Relaxed structures: C10H12N2O8S2

In C10H12N2O8S2, every S atom was replaced by Se or Te. Each began in the structure of C10H12N2O8S2, and the atoms and the lattice relaxed within its symmetry.

C10H12N2O8S2 (P-1), relaxed in HSE06+D3 (VASP):
{"group": "P-1", "cell": {"a": 6.716, "b": 7.093, "c": 7.963, "alpha": 70.85, "beta": 88.02, "gamma": 78.67}, "sites": [["C", "2i", 0.0315, 0.2362, 0.0277], ["C", "2i", 0.0592, 0.2591, 0.3634], ["C", "2i", 0.1141, 0.7863, 0.6916], ["C", "2i", 0.1279, 0.7987, 0.8609], ["C", "2i", 0.215, 0.2913, 0.2471], ["H", "2i", 0.0314, 0.2311, 0.8935], ["H", "2i", 0.0739, 0.2685, 0.495], ["H", "2i", 0.2376, 0.8127, 0.6016], ["H", "2i", 0.2609, 0.8343, 0.906], ["H", "2i", 0.3119, 0.3116, 0.9959], ["H", "2i", 0.3542, 0.329, 0.2777], ["N", "2i", 0.1959, 0.2807, 0.0841], ["O", "2i", 0.2448, 0.7906, 0.2902], ["O", "2i", 0.4274, 0.1057, 0.7412], ["O", "2i", 0.4515, 0.4124, 0.5248], ["O", "2i", 0.4812, 0.3807, 0.84], ["S", "2i", 0.4596, 0.7384, 0.2768]]}

C10H12N2O8S2 (P-1), relaxed in r2SCAN+D3(BJ) (our DFT code):
{"group": "P-1", "cell": {"a": 6.785, "b": 6.945, "c": 7.893, "alpha": 71.26, "beta": 87.68, "gamma": 78.36}, "sites": [["C", "2i", 0.0334, 0.2364, 0.0259], ["C", "2i", 0.0554, 0.2585, 0.3663], ["C", "2i", 0.1168, 0.7838, 0.6922], ["C", "2i", 0.1275, 0.7958, 0.8638], ["C", "2i", 0.2129, 0.2885, 0.2513], ["H", "2i", 0.036, 0.2314, 0.8904], ["H", "2i", 0.0677, 0.2675, 0.4995], ["H", "2i", 0.2416, 0.8073, 0.6035], ["H", "2i", 0.2595, 0.8281, 0.912], ["H", "2i", 0.3137, 0.3089, 0.9988], ["H", "2i", 0.3512, 0.3239, 0.284], ["N", "2i", 0.1966, 0.2783, 0.0859], ["O", "2i", 0.2418, 0.7934, 0.2881], ["O", "2i", 0.4307, 0.0985, 0.7518], ["O", "2i", 0.451, 0.4089, 0.5271], ["O", "2i", 0.4848, 0.388, 0.8446], ["S", "2i", 0.4566, 0.7395, 0.2716]]}

C10H12N2O8Se2 (P-1), relaxed in HSE06+D3 (VASP):
{"group": "P-1", "cell": {"a": 6.894, "b": 7.203, "c": 8.166, "alpha": 70.74, "beta": 87.93, "gamma": 79.76}, "sites": [["C", "2i", 0.0369, 0.2442, 0.0366], ["C", "2i", 0.0646, 0.2586, 0.3668], ["C", "2i", 0.1072, 0.7789, 0.6899], ["C", "2i", 0.1212, 0.787, 0.8563], ["C", "2i", 0.2185, 0.2883, 0.2544], ["H", "2i", 0.0369, 0.2407, 0.9051], ["H", "2i", 0.0791, 0.2639, 0.4965], ["H", "2i", 0.2297, 0.8026, 0.6035], ["H", "2i", 0.2533, 0.8165, 0.9023], ["H", "2i", 0.3151, 0.3117, 0.0092], ["H", "2i", 0.357, 0.3196, 0.2863], ["N", "2i", 0.1995, 0.2822, 0.0942], ["O", "2i", 0.2164, 0.7986, 0.281], ["O", "2i", 0.4245, 0.0758, 0.7566], ["O", "2i", 0.4536, 0.4129, 0.5219], ["O", "2i", 0.4815, 0.3854, 0.8607], ["Se", "2i", 0.4516, 0.7486, 0.2644]]}

C10H12N2O8Se2 (P-1), relaxed in rVV10 (our DFT code):
{"group": "P-1", "cell": {"a": 6.901, "b": 7.11, "c": 8.178, "alpha": 70.84, "beta": 87.32, "gamma": 79.39}, "sites": [["C", "2i", 0.0369, 0.2469, 0.0441], ["C", "2i", 0.0524, 0.2601, 0.3782], ["C", "2i", 0.1191, 0.774, 0.6834], ["C", "2i", 0.1266, 0.7816, 0.8516], ["C", "2i", 0.2123, 0.2879, 0.2691], ["H", "2i", 0.0421, 0.2434, 0.9119], ["H", "2i", 0.0616, 0.2648, 0.5091], ["H", "2i", 0.2464, 0.7946, 0.6], ["H", "2i", 0.2583, 0.8078, 0.9018], ["H", "2i", 0.3188, 0.3121, 0.0234], ["H", "2i", 0.3506, 0.3168, 0.305], ["N", "2i", 0.1993, 0.2829, 0.1064], ["O", "2i", 0.2056, 0.8058, 0.2725], ["O", "2i", 0.4257, 0.0653, 0.7771], ["O", "2i", 0.4514, 0.409, 0.5258], ["O", "2i", 0.488, 0.3945, 0.8709], ["Se", "2i", 0.4461, 0.7526, 0.2517]]}

C10H12N2O8Se2 (P-1), relaxed in r2SCAN+D3(BJ) (our DFT code):
{"group": "P-1", "cell": {"a": 6.973, "b": 7.017, "c": 8.08, "alpha": 70.16, "beta": 87.31, "gamma": 80.07}, "sites": [["C", "2i", 0.0423, 0.2469, 0.0382], ["C", "2i", 0.0557, 0.2585, 0.3745], ["C", "2i", 0.114, 0.7722, 0.6892], ["C", "2i", 0.1205, 0.7792, 0.8587], ["C", "2i", 0.2148, 0.2836, 0.266], ["H", "2i", 0.0486, 0.2445, 0.9049], ["H", "2i", 0.0643, 0.2628, 0.5063], ["H", "2i", 0.2407, 0.7907, 0.6064], ["H", "2i", 0.2509, 0.8024, 0.9106], ["H", "2i", 0.3214, 0.3076, 0.0198], ["H", "2i", 0.3519, 0.3097, 0.3029], ["N", "2i", 0.2027, 0.2793, 0.1024], ["O", "2i", 0.2157, 0.7987, 0.2766], ["O", "2i", 0.4295, 0.0648, 0.7755], ["O", "2i", 0.4534, 0.4085, 0.5259], ["O", "2i", 0.4863, 0.3932, 0.8661], ["Se", "2i", 0.4483, 0.7509, 0.2548]]}

C10H12N2O8Te2 (P-1), relaxed in rVV10 (our DFT code):
{"group": "P-1", "cell": {"a": 6.378, "b": 7.405, "c": 8.681, "alpha": 114.34, "beta": 91.33, "gamma": 95.29}, "sites": [["C", "2i", 0.0104, 0.1991, 0.3666], ["C", "2i", 0.0247, 0.6831, 0.2876], ["C", "2i", 0.1614, 0.2466, 0.639], ["C", "2i", 0.1779, 0.1848, 0.4647], ["C", "2i", 0.1873, 0.67, 0.39], ["H", "2i", 0.0115, 0.1558, 0.2302], ["H", "2i", 0.0424, 0.6389, 0.153], ["H", "2i", 0.2859, 0.7028, 0.6316], ["H", "2i", 0.2926, 0.2415, 0.719], ["H", "2i", 0.3184, 0.1261, 0.4027], ["H", "2i", 0.3353, 0.6115, 0.3442], ["N", "2i", 0.1648, 0.7269, 0.558], ["O", "2i", 0.1516, 0.2108, 0.0132], ["O", "2i", 0.4104, 0.9678, 0.1184], ["O", "2i", 0.4501, 0.622, 0.7254], ["O", "2i", 0.4523, 0.5947, 0.0477], ["Te", "2i", 0.4336, 0.2176, 0.0584]]}

C10H12N2O8Te2 (P-1), relaxed in r2SCAN+D3(BJ) (our DFT code):
{"group": "P-1", "cell": {"a": 6.482, "b": 7.226, "c": 8.537, "alpha": 113.25, "beta": 91.04, "gamma": 94.93}, "sites": [["C", "2i", 0.0097, 0.2016, 0.3662], ["C", "2i", 0.0334, 0.6793, 0.2874], ["C", "2i", 0.1519, 0.2534, 0.6423], ["C", "2i", 0.1729, 0.1913, 0.4678], ["C", "2i", 0.1911, 0.6701, 0.3936], ["H", "2i", 0.0142, 0.1577, 0.2294], ["H", "2i", 0.0545, 0.6341, 0.1527], ["H", "2i", 0.279, 0.251, 0.7251], ["H", "2i", 0.2837, 0.706, 0.6375], ["H", "2i", 0.3135, 0.1359, 0.4086], ["H", "2i", 0.3383, 0.6138, 0.3504], ["N", "2i", 0.1648, 0.7276, 0.5615], ["O", "2i", 0.1658, 0.2146, 0.0127], ["O", "2i", 0.4081, 0.9649, 0.1141], ["O", "2i", 0.4494, 0.6298, 0.7296], ["O", "2i", 0.4536, 0.5942, 0.0471], ["Te", "2i", 0.4368, 0.2168, 0.058]]}

C10H12N2O8Se2 (P-1), held on the lattice of C10H12N2O8S2, relaxed in HSE06+D3 (VASP):
{"group": "P-1", "cell": {"a": 6.736, "b": 7.042, "c": 7.958, "alpha": 71.16, "beta": 87.97, "gamma": 79.02}, "sites": [["C", "2i", 0.0349, 0.2473, 0.0384], ["C", "2i", 0.0587, 0.2572, 0.3793], ["C", "2i", 0.1159, 0.7782, 0.6826], ["C", "2i", 0.1276, 0.7844, 0.8541], ["C", "2i", 0.2174, 0.2867, 0.2664], ["H", "2i", 0.0368, 0.2455, 0.9029], ["H", "2i", 0.0718, 0.2603, 0.5133], ["H", "2i", 0.2424, 0.8023, 0.5963], ["H", "2i", 0.2621, 0.812, 0.9037], ["H", "2i", 0.3186, 0.3155, 0.0156], ["H", "2i", 0.3589, 0.3154, 0.3017], ["N", "2i", 0.1999, 0.2836, 0.101], ["O", "2i", 0.2106, 0.8063, 0.2773], ["O", "2i", 0.4189, 0.0743, 0.765], ["O", "2i", 0.4501, 0.4135, 0.5231], ["O", "2i", 0.4846, 0.3927, 0.8662], ["Se", "2i", 0.451, 0.75, 0.2588]]}

C10H12N2O8Se2 (P-1), held on the lattice of C10H12N2O8S2, relaxed in rVV10 (our DFT code):
{"group": "P-1", "cell": {"a": 6.744, "b": 6.978, "c": 7.962, "alpha": 71.95, "beta": 87.83, "gamma": 78.25}, "sites": [["C", "2i", 0.0324, 0.2489, 0.0428], ["C", "2i", 0.0538, 0.2584, 0.3871], ["C", "2i", 0.1218, 0.7758, 0.6768], ["C", "2i", 0.1319, 0.7818, 0.8498], ["C", "2i", 0.2146, 0.2874, 0.2749], ["H", "2i", 0.0354, 0.2465, 0.9066], ["H", "2i", 0.0658, 0.2612, 0.5221], ["H", "2i", 0.2499, 0.7986, 0.5912], ["H", "2i", 0.2669, 0.8079, 0.9011], ["H", "2i", 0.3185, 0.3172, 0.0227], ["H", "2i", 0.3566, 0.3151, 0.3118], ["N", "2i", 0.1983, 0.2848, 0.1073], ["O", "2i", 0.2016, 0.8163, 0.2702], ["O", "2i", 0.4164, 0.0681, 0.7767], ["O", "2i", 0.4467, 0.4118, 0.5245], ["O", "2i", 0.4884, 0.4004, 0.8744], ["Se", "2i", 0.4477, 0.7538, 0.25]]}

C10H12N2O8Se2 (P-1), held on the lattice of C10H12N2O8S2, relaxed in r2SCAN+D3(BJ) (our DFT code):
{"group": "P-1", "cell": {"a": 6.794, "b": 6.924, "c": 7.889, "alpha": 71.42, "beta": 87.62, "gamma": 78.44}, "sites": [["C", "2i", 0.0376, 0.2479, 0.0366], ["C", "2i", 0.0551, 0.2569, 0.382], ["C", "2i", 0.1179, 0.7759, 0.6831], ["C", "2i", 0.1263, 0.7818, 0.8568], ["C", "2i", 0.2153, 0.2849, 0.2701], ["H", "2i", 0.0424, 0.2464, 0.8999], ["H", "2i", 0.0657, 0.2597, 0.5174], ["H", "2i", 0.2456, 0.7977, 0.5979], ["H", "2i", 0.2594, 0.8067, 0.9092], ["H", "2i", 0.3203, 0.3145, 0.0179], ["H", "2i", 0.3555, 0.3119, 0.3074], ["N", "2i", 0.2009, 0.2823, 0.1024], ["O", "2i", 0.2104, 0.8104, 0.2755], ["O", "2i", 0.4203, 0.0703, 0.7739], ["O", "2i", 0.4487, 0.4121, 0.5244], ["O", "2i", 0.4873, 0.399, 0.8692], ["Se", "2i", 0.4495, 0.7514, 0.2541]]}
